Tetragonal Ba2RuSnO6 from first principles

Ba2RuSnO6 was built from Ba2TiSnO6 (Cm; itself made from BaTiO3 by substitution) by replacing Ti by Ru.

PBEsol: plane-wave DFT (VASP), gave the structure
MACE-MPA-0: machine-learned potential, relaxed for itself

Computing times, on virtual CPUs of a shared server
Method | k-points | One run
PBEsol (VASP) | 4×8×8 | 7.5 min on 2 CPUs
MACE-MPA-0 | n/a | under 1 s on 1 CPU
One run is the wall time to compute the 10-atom cell from scratch, at fixed geometry with those k-points, plus any analysis of its bands, orbitals and charges, which differs between methods.

The density of states is a broadened average over interpolated bands, and can be 20% or more from the value at the Fermi level itself. PBEsol often misses the gap of magnetic compounds like this one. Bulk Ba2RuSnO6 was computed with parallel spins. At its relaxed geometry under PBEsol, one antiparallel start ends within 15 meV per magnetic atom, so the true order is left open.

Property | PBEsol | MACE-MPA-0
Formation energy (eV/atom) | −2.057 | −2.081
Spin moment per atom (μB) | 0.07 | n/a
Volume per atom (Å³) | 13.41 | 14.11
Bulk modulus (GPa) | n/a | 142
Density of states at E_F (states/eV per atom) | 0.42 | n/a

It has no band gap in PBEsol, and the states at the Fermi level are mainly Ru d and O p.

At 0 K, MACE-MPA-0 finds it unstable, with imaginary vibration in a supercell of 40 atoms (down to 59i cm⁻¹).

data_Ba2RuSnO6
_symmetry_space_group_name_H-M 'P4/mmm'
_symmetry_Int_Tables_number 123
_cell_length_a 4.031
_cell_length_b 4.031
_cell_length_c 8.254
_cell_angle_alpha 90
_cell_angle_beta 90
_cell_angle_gamma 90
loop_
_atom_site_label
_atom_site_fract_x
_atom_site_fract_y
_atom_site_fract_z
O1 0 0.5 0.5
O2 0 0 0.2547
O3 0 0.5 0
Ru1 0 0 0.5
Sn1 0 0 0
Ba1 0.5 0.5 0.2574